Computed properties of Ba6PN2 (C2/m)

The starting structure is a calculated one from the Alexandria database (agm005758345).

Structure relaxed by r2SCAN in our DFT code. Also run on that structure: the hybrid HSE06 (our DFT code). Relaxed separately: PBEsol (our DFT code) and the machine-learned potential SevenNet-l3i5.

Computing times, on virtual CPUs of a shared AMD EPYC server
Method | k-points | One run
r2SCAN (our DFT code) | 8×4×8 | 3 min on 1 CPU
r2SCAN (VASP) | 8×4×8 | not given
PBEsol (our DFT code) | 8×4×8 | 97 s on 1 CPU
TM (VASP) | 8×4×8 | not given
r2SCAN+D3(BJ) (our DFT code) | 8×4×8 | 2.2 min on 2 CPUs
HSE06 (our DFT code) | 8×4×8 | 89 s on 12 CPUs
SevenNet-l3i5 | n/a | under 1 s on 1 CPU
One run is the wall time to compute the 9-atom cell from scratch, at fixed geometry with those k-points, plus any analysis of its bands, orbitals and charges, which differs between methods.

The formation energy's elemental references include orthorhombic P. HSE06 tends to make a metal's bands too wide and its moments too large, so a GGA is often nearer to measurement. The density of states is a broadened average over interpolated bands, and can be 20% or more from the value at the Fermi level itself.

Monoclinic, C2/m (No. 12), with a = 18.696 Å, b = 4.233 Å, c = 9.793 Å, β = 110.1°
N 4i (0.3261, 0, 0.657)
P 2a (0, 0, 0)
Ba 4i (0.1755, 0, 0.150), 4i (0.1743, 0, 0.532), 4i (0.5126, 0, 0.238)

Property | Method and value
Formation energy (eV/atom) | r2SCAN gives −0.695, PBEsol gives −0.598, SevenNet-l3i5 gives −0.620
Volume per atom (Å³) | r2SCAN gives 40.42, PBEsol gives 37.83, SevenNet-l3i5 gives 41.19
Density of states at E_F (states/eV per atom) | r2SCAN gives 0.49, HSE06 gives 0.37, PBEsol gives 0.67
Highest phonon at Γ (cm⁻¹) | PBEsol gives 291, SevenNet-l3i5 gives 264

It has no band gap in r2SCAN. It has none in HSE06 either.

At 0 K, SevenNet-l3i5 finds almost no stiffness against one strain.